Crystal record: HfZrTiN3 (C2/m)

HfZrTiN3 was derived from HfZrTiN3 (Imm2; itself made from ZrN by substitution) by rearranging the Ti and Hf atoms into a pattern of space group C2/m.

Structure relaxed by PBEsol in a DFT program. Relaxed separately: the machine-learned potential MACE-MPA-0 and r2SCAN.

Computing times, on virtual CPUs of a shared Intel Xeon (Granite Rapids) server
Method | k-points | One run
PBEsol | 7×7×6 | 2 min on 1 CPU
r2SCAN | 7×7×6 | 1.9 min on 2 CPUs
MACE-MPA-0 | n/a | under 1 s on 1 CPU
One run is the wall time to compute the 12-atom cell from scratch, at fixed geometry with those k-points, plus any analysis of its bands, orbitals and charges, which differs between methods.

The density of states is a broadened average over interpolated bands, and can be 20% or more from the value at the Fermi level itself. The k-mesh alone can make changes of about 3% in the density of states, so its trend here is hardly resolved.

Property | PBEsol | MACE-MPA-0 | r2SCAN
Formation energy (eV/atom) | −1.875 | −1.748 | −1.891
Volume per atom (Å³) | 10.89 | 11.25 | 11.12
Bulk modulus (GPa) | n/a | 257 | n/a
Density of states within 0.4 eV of E_F (states/eV per atom) | 0.37 | n/a | 0.37

It has no band gap in PBEsol.

At 0 K, MACE-MPA-0 finds no imaginary vibration at the zone centre.

The crystal is monoclinic (C2/m). Its primitive cell in extended XYZ format, in Å:
12
Lattice="-1.5668 2.2223 4.712 1.5668 -2.2223 4.712 3.1171 4.4328 0" pbc="T T T"
N 3.096 4.41 0.033
N 1.58 2.239 4.745
N 3.073 4.429 3.119
N 1.602 2.22 7.831
N 1.58 2.239 1.493
N 3.096 4.41 6.205
Ti 3.121 2.213 6.261
Ti 1.554 4.436 4.689
Hf -0.004 2.219 6.255
Hf 1.563 -0.003 4.695
Zr 3.121 2.213 3.119
Zr -0.004 2.219 3.119